Relaxed structures: VTiCN

In VTiCN, every Ti atom was replaced by Zr, Nb or W. Each began in the structure of VTiCN, and the atoms and the lattice relaxed within its symmetry.

VTiCN (R-3m), relaxed in r2SCAN:
{"group": "R-3m", "cell": {"a": 2.963, "c": 29.236}, "sites": [["C", "6c", 0, 0, 0.2524], ["N", "3a", 0, 0, 0], ["N", "3b", 0, 0, 0.5], ["Ti", "6c", 0, 0, 0.1229], ["V", "6c", 0, 0, 0.3755]]}

VNbCN (R-3m), relaxed in r2SCAN:
{"group": "R-3m", "cell": {"a": 3.042, "c": 29.83}, "sites": [["C", "6c", 0, 0, 0.2561], ["N", "3a", 0, 0, 0], ["N", "3b", 0, 0, 0.5], ["Nb", "6c", 0, 0, 0.1194], ["V", "6c", 0, 0, 0.3757]]}

VWCN (R-3m), unstable to distortion according to a learned potential, relaxed in r2SCAN:
{"group": "R-3m", "cell": {"a": 3.008, "c": 29.64}, "sites": [["C", "6c", 0, 0, 0.2549], ["N", "3a", 0, 0, 0], ["N", "3b", 0, 0, 0.5], ["V", "6c", 0, 0, 0.3766], ["W", "6c", 0, 0, 0.1171]]}

VZrCN (R-3m), held on the lattice of VTiCN, relaxed in PBEsol:
{"group": "R-3m", "cell": {"a": 2.944, "c": 29.016}, "sites": [["C", "6c", 0, 0, 0.2594], ["N", "3a", 0, 0, 0], ["N", "3b", 0, 0, 0.5], ["V", "6c", 0, 0, 0.3713], ["Zr", "6c", 0, 0, 0.1202]]}

VZrCN (R-3m), held on the lattice of VTiCN, relaxed in r2SCAN:
{"group": "R-3m", "cell": {"a": 2.963, "c": 29.236}, "sites": [["C", "6c", 0, 0, 0.2592], ["N", "3a", 0, 0, 0], ["N", "3b", 0, 0, 0.5], ["V", "6c", 0, 0, 0.3716], ["Zr", "6c", 0, 0, 0.1201]]}
